Relaxed structures: ScNbB4

In ScNbB4, one B atom in 16 (site 2 of 2) was replaced by C or S. All runs used one cell of 24 atoms, in which the atoms and the lattice relaxed.

C substituting for B (site 2 of 2) in ScNbB4 (Pmmm), 1 in 16, relaxed in PBE (VASP):
{"group": "Fmm2", "cell": {"a": 6.845, "b": 12.322, "c": 10.7}, "sites": [["B", "4a", 0, 0, 0.0837], ["B", "4a", 0, 0, 0.4205], ["B", "4a", 0, 0, 0.9164], ["B", "8c", 0, 0.1213, 0.6646], ["B", "8c", 0, 0.1239, 0.8318], ["B", "8c", 0, 0.1248, 0.3344], ["B", "8c", 0, 0.1255, 0.1675], ["B", "8c", 0, 0.2489, 0.5833], ["B", "8c", 0, 0.2499, 0.9155], ["C", "4a", 0, 0, 0.5834], ["Nb", "8b", 0.25, 0.25, 0.2496], ["Nb", "8d", 0.2463, 0, 0.2509], ["Sc", "16e", 0.2496, 0.1246, 0.0002]]}

S substituting for B (site 2 of 2) in ScNbB4 (Pmmm), 1 in 16, relaxed in PBE (VASP):
{"group": "Fmm2", "cell": {"a": 6.884, "b": 12.534, "c": 10.884}, "sites": [["B", "4a", 0, 0, 0.0839], ["B", "4a", 0, 0, 0.4002], ["B", "4a", 0, 0, 0.9176], ["B", "8c", 0, 0.1243, 0.1663], ["B", "8c", 0, 0.1253, 0.8354], ["B", "8c", 0, 0.1268, 0.3311], ["B", "8c", 0, 0.1367, 0.6744], ["B", "8c", 0, 0.2482, 0.0834], ["B", "8c", 0, 0.2498, 0.4167], ["Nb", "8b", 0.25, 0.25, 0.2503], ["Nb", "8d", 0.2477, 0, 0.2528], ["S", "4a", 0, 0, 0.5807], ["Sc", "16e", 0.2477, 0.1269, 0.9992]]}
